Relaxed structures: SrScPt2In

One point defect at a time was put into SrScPt2In: Sc vacancy; Pt vacancy; C interstitial. The perfect cell has 25 atoms. Its lattice was held, and the atoms relaxed.

A neutral Sc vacancy in SrScPt2In (I-4m2), 25-atom cell, relaxed in r2SCAN:
{"group": "I-4", "cell": {"a": 9.746, "c": 12.031}, "sites": [["In", "2a", 0, 0, 0], ["In", "8g", 0.0937, 0.2811, 0.4977], ["Pt", "4f", 0, 0.5, 0.139], ["Pt", "8g", 0.1096, 0.798, 0.865], ["Pt", "8g", 0.11, 0.7788, 0.646], ["Sc", "8g", 0.0917, 0.3021, 0.9986], ["Sr", "2d", 0, 0.5, 0.75], ["Sr", "8g", 0.0964, 0.8093, 0.2556]]}

A neutral Sc vacancy in SrScPt2In (I-4m2), 25-atom cell, relaxed in PBEsol:
{"group": "I-4", "cell": {"a": 9.664, "c": 11.947}, "sites": [["In", "2a", 0, 0, 0], ["In", "8g", 0.0935, 0.28, 0.4972], ["Pt", "4f", 0, 0.5, 0.1392], ["Pt", "8g", 0.109, 0.7789, 0.6469], ["Pt", "8g", 0.1103, 0.7975, 0.8652], ["Sc", "8g", 0.0913, 0.3027, 0.9983], ["Sr", "2d", 0, 0.5, 0.75], ["Sr", "8g", 0.0962, 0.8088, 0.255]]}

A neutral Pt vacancy in SrScPt2In (I-4m2), 25-atom cell, relaxed in r2SCAN:
24
Lattice="-2.1793 6.538 6.0154 -6.538 -2.1793 6.0154 2.1793 -6.538 6.0154" pbc="T T T"
In 0.027 -2.196 3.041
Sc -2.191 0.038 3.034
Sr -2.179 -2.179 6.022
Sr -2.178 2.195 6.033
Pt -4.365 -4.365 7.326
Pt 0 -4.375 7.321
Pt -4.359 0.016 7.321
Pt -4.359 4.359 7.468
Sc -4.428 -2.172 8.901
Sc 0.069 -2.187 8.901
In -2.188 -4.269 9.042
In -2.171 -0.09 9.042
In -6.538 0 9.021
Sc -4.347 2.141 9.049
Pt -2.183 -6.487 10.695
Pt -6.495 -2.174 10.703
Pt -2.175 2.129 10.695
Pt -6.581 2.174 10.703
Sr -4.331 -4.352 12.023
Sr -4.36 -0.016 12.049
Sr -0.027 -0.007 12.023
Pt -6.532 -2.173 13.342
In -4.386 -2.163 15.071
Sc -6.538 0 15.065

A neutral Pt vacancy in SrScPt2In (I-4m2), 25-atom cell, relaxed in PBEsol:
24
Lattice="-2.161 6.483 5.9734 -6.483 -2.161 5.9734 2.161 -6.483 5.9734" pbc="T T T"
In 0.02 -2.179 3.01
Sc -2.172 0.029 3.004
Sr -2.161 -2.161 5.983
Sr -2.155 2.175 5.99
Pt -4.323 -4.327 7.277
Pt -0.005 -4.337 7.271
Pt -4.317 0.015 7.271
Pt -4.322 4.322 7.371
Sc -4.393 -2.156 8.851
Sc 0.071 -2.166 8.851
In -2.168 -4.227 8.992
In -2.154 -0.095 8.992
In -6.483 0 8.959
Sc -4.311 2.132 8.977
Pt -2.162 -6.436 10.625
Pt -6.449 -2.161 10.632
Pt -2.16 2.114 10.625
Pt -6.517 2.161 10.632
Sr -4.302 -4.319 11.941
Sr -0.02 -0.003 11.941
Sr -4.328 -0.014 11.963
Pt -6.482 -2.156 13.25
In -4.342 -2.143 14.957
Sc -6.483 0 14.961

A neutral C interstitial in SrScPt2In (I-4m2), 25-atom cell, relaxed in r2SCAN:
26
Lattice="-2.1793 6.538 6.0154 -6.538 -2.1793 6.0154 2.1793 -6.538 6.0154" pbc="T T T"
In -0.007 -2.168 2.929
Sc -2.181 0.023 3.165
Sr -2.179 2.179 5.964
Sr 2.13 -6.496 6.064
Sr -2.13 -2.221 6.064
Pt 0 -4.359 7.137
Pt -4.395 4.37 7.346
Pt -4.291 -4.345 7.365
Pt -4.426 -0.014 7.365
In -2.172 -0.011 8.944
Sc -4.359 -2.179 9.006
Sc -4.361 2.197 8.978
In -2.255 -4.366 9.204
C 0 -4.359 9.241
Sc 0.002 -2.202 9.18
In -6.462 0.007 9.204
Pt -2.179 2.179 10.58
Pt -2.268 -6.63 10.775
Pt -6.448 -2.278 10.754
Pt -2.269 -2.081 10.754
Pt -6.449 2.271 10.775
Sr -4.407 -4.4 12.061
Sr -4.31 0.041 12.061
Pt -6.502 -2.19 13.361
Sc -6.536 -0.018 14.993
In -4.359 -2.179 15.051

A neutral C interstitial in SrScPt2In (I-4m2), 25-atom cell, relaxed in PBEsol:
26
Lattice="-2.161 6.483 5.9734 -6.483 -2.161 5.9734 2.161 -6.483 5.9734" pbc="T T T"
In -0.002 -2.156 2.911
Sc -2.161 0.012 3.132
Sr -2.161 2.161 5.919
Sr 2.116 -6.445 6.021
Sr -2.116 -2.199 6.021
Pt 0 -4.322 7.116
Pt -4.254 -4.313 7.31
Pt -4.39 -0.009 7.31
Pt -4.353 4.332 7.288
Sc -4.322 -2.161 8.938
In -2.159 -0.005 8.884
Sc -4.322 2.182 8.92
In -2.236 -4.331 9.131
Sc 0 -2.173 9.105
In -6.408 0.009 9.131
C 0 -4.322 9.205
Pt -2.161 2.161 10.529
Pt -2.246 -6.576 10.698
Pt -6.393 -2.258 10.674
Pt -2.251 -2.064 10.674
Pt -6.398 2.254 10.698
Sr -4.365 -4.359 11.974
Sr -4.279 0.037 11.974
Pt -6.452 -2.171 13.262
In -4.322 -2.161 14.937
Sc -6.483 -0.021 14.894
